Relaxed structures: InOF

In InOF, a fraction x of the In atoms was replaced by Lu. Every composition used one cell of 12 atoms with 4 of these sites, and the atoms and the lattice relaxed.

LuIn3O4F4 (P1), relaxed in PBEsol:
12
Lattice="5.2797 -0.0364 0.0526 -0.0372 5.3852 -0.0318 -0.8619 -0.0267 5.41" pbc="T T T"
O 0.198 1.337 0.063
F 2.155 3.518 0.892
In 4.064 2.509 1.205
In 0.673 5.259 1.503
F 2.617 0.848 1.795
O 4.626 3.957 2.685
O -0.265 1.362 2.762
F 1.745 4.496 3.607
In 3.668 0.084 3.929
Lu 0.383 2.829 4.251
F 2.25 1.73 4.514
O 4.168 4.003 5.379

LuInO2F2 (Pc), relaxed in PBEsol:
{"group": "Pc", "cell": {"a": 5.346, "b": 5.369, "c": 5.487, "beta": 98.98}, "sites": [["F", "2a", 0.4429, 0.4163, 0.1535], ["F", "2a", 0.5558, 0.0666, 0.8411], ["In", "2a", 0.8102, 0.2234, 0.2166], ["Lu", "2a", 0.1963, 0.2768, 0.7858], ["O", "2a", 0.0394, 0.0011, 0.514], ["O", "2a", 0.9554, 0.4932, 0.489]]}

LuInO2F2 (Pc), relaxed in r2SCAN+D4:
{"group": "Pc", "cell": {"a": 5.321, "b": 5.372, "c": 5.482, "beta": 98.49}, "sites": [["F", "2a", 0.4427, 0.4131, 0.1561], ["F", "2a", 0.5582, 0.069, 0.8346], ["In", "2a", 0.8104, 0.2238, 0.2189], ["Lu", "2a", 0.1962, 0.2765, 0.7854], ["O", "2a", 0.0392, 0.0014, 0.5148], ["O", "2a", 0.9533, 0.4933, 0.4902]]}

Lu3InO4F4 (P1), relaxed in PBEsol:
12
Lattice="5.4044 -0.0084 0.0156 -0.0087 5.3783 -0.0158 -0.9208 -0.0146 5.4004" pbc="T T T"
O 0.213 1.341 0.069
F 2.214 3.603 0.825
Lu 4.13 2.527 1.157
Lu 0.779 5.237 1.538
F 2.673 0.946 1.868
O 4.738 3.989 2.646
O -0.28 1.355 2.752
F 1.821 4.453 3.528
In 3.75 0.111 3.881
Lu 0.323 2.824 4.238
F 2.24 1.71 4.556
O 4.249 4.035 5.344

LuOF (P21/c), relaxed in r2SCAN+D4:
{"group": "P2_1/c", "cell": {"a": 5.459, "b": 5.386, "c": 5.48, "beta": 99.82}, "sites": [["F", "4e", 0.4444, 0.6788, 0.1513], ["Lu", "4e", 0.1936, 0.5262, 0.7866], ["O", "4e", 0.0397, 0.2471, 0.0105]]}
